Trigonal BaCaMg2In2 from first principles

The starting structure is a calculated one from the Alexandria database (agm004746126).

Our DFT code relaxed the cell in r2SCAN, with our DFT code's soft PAW datasets, plane waves to 500 eV, Gaussian smearing of 0.1 eV. A copy was also relaxed with the hybrid HSE06 (our DFT code).

Computing times, on virtual CPUs of a shared AMD EPYC server
Method | k-points | One run
r2SCAN (our DFT code) | 8×8×4 | 58 s on 1 CPU
r2SCAN-L (VASP) | 8×8×4 | not given
LAK (VASP) | 8×8×4 | not given
HSE06 (our DFT code) | 7×7×3 | 49 s on 4 CPUs
One run is the wall time to compute the 6-atom cell from scratch, at fixed geometry with those k-points, plus any analysis of its bands, orbitals and charges, which differs between methods.

The plasma energy is the unscreened one, from the bands' slopes on the Fermi surface, which was sampled on a fine grid of its own, and not on the k-mesh. It is not the plasmon's energy, which is shifted by transitions between bands. Among metals that have been measured, Drude fits to optical data mostly come within 10% of such values for simple and noble metals. They are up to about 40% lower for transition metals and their compounds, and lower still for strongly correlated ones. The mean over directions is a root mean square. The resistivity is only the part that phonons cause in a perfect, ordered crystal, by the Boltzmann equation with harmonic phonons and no thermal expansion. In tests, half of 74 compounds measured 1.1 to 2 times r2SCAN's value, or 1.2 to 2.1 times PBEsol's, in part from their defects. A quarter measured more, carbides often several times as much, and a few about a third less than was computed. The mean over directions is the inverse of the mean conductivity, and is near a polycrystal's value. HSE06 tends to make a metal's bands too wide and its moments too large, so a GGA is often nearer to measurement.

The crystal is trigonal (P-3m1). Its primitive cell in POSCAR format:
BaCaMg2In2
1.0
5.0992 0 0
-2.5496 4.4161 0
0 0 8.343
Mg Ca In Ba
2 1 2 1
Direct
0.3333 0.6667 0.3145
0.6667 0.3333 0.6855
0 0 0.5
0.3333 0.6667 0.7072
0.6667 0.3333 0.2928
0 0 0

At 0 K, r2SCAN finds no imaginary vibration in a supercell of 48 atoms.

Property | r2SCAN | HSE06
Formation energy (eV/atom) | −0.416 | −0.370
Volume per atom (Å³) | 31.31 | 31.40
Resistivity from phonons at 300 K (mean over directions), in μΩ cm | 40.2 | n/a
Drude plasma energy (mean over directions), in eV | 3.12 | n/a

It has no band gap in r2SCAN. It has none in HSE06 either.